Crystal record: ZnCd3Sb8 (P1)

This crystal was derived from ZnP2 (Pna21) by replacing P by Sb, then replacing 75% of the Zn by Cd in an ordered pattern.

The geometry is from HSE06 (our DFT code, 420 eV cutoff). Values from r2SCAN (our DFT code) and the machine-learned potential PET-OMat-S follow a separate relaxation.

Computing times, on virtual CPUs of a shared AMD EPYC server
Method | k-points | One run
HSE06 (our DFT code) | 2×3×3 | 1.8 min on 2 CPUs
r2SCAN (our DFT code) | 3×5×5 | 2.6 min on 2 CPUs
PET-OMat-S | n/a | under 1 s on 1 CPU
One run is the wall time to compute the 12-atom cell from scratch, at fixed geometry with those k-points, plus any analysis of its bands, orbitals and charges, which differs between methods. Semilocal runs correct the energies, forces and stresses of HSE06 (our DFT code) for a coarse k-mesh, and a single run's time leaves them out.

Spin-orbit coupling is left out of the properties listed below, though the crystal holds Sb. The HSE06 k-mesh is coarse, which can put its gap about 0.05 eV off.

The crystal is triclinic (P1). Its primitive cell in POSCAR format:
ZnCd3Sb8
1.0
11.076 0.03 -0.0298
0.0169 6.1518 0.006
-0.017 0.0061 6.1347
Sb Cd Zn
8 3 1
Direct
0.9987 0.2487 0.8378
0.9944 0.7611 0.3315
0.5047 0.7351 0.3341
0.51 0.2596 0.8465
0.1394 0.5796 0.665
0.8497 0.4309 0.1634
0.3633 0.0755 0.1721
0.6436 0.9074 0.6847
0.1492 0.9006 0.9951
0.8475 0.1062 0.4961
0.3552 0.3961 0.5028
0.6441 0.5993 0.0028

At 0 K, HSE06 finds no imaginary vibration at the zone centre. Its HSE06 energy of mixing from ZnSb2 and CdSb2 in the Pna21 structure is +5 meV/atom.

Property | HSE06 | r2SCAN | PET-OMat-S
Band gap (eV) | 1.12 | 0.80 | n/a
Formation energy (eV/atom) | −0.092 | −0.066 | 0.010
Volume per atom (Å³) | 34.83 | 34.73 | 36.17
Bulk modulus (GPa) | n/a | n/a | 32
Harmonic-mean electron mass (m_e) | n/a | 0.164 | n/a
Harmonic-mean hole mass (m_e) | n/a | 0.38 | n/a

In HSE06 the gap is direct. PBEsol+D3(BJ) in the program VASP disagrees on the band gap, giving 0.48 eV.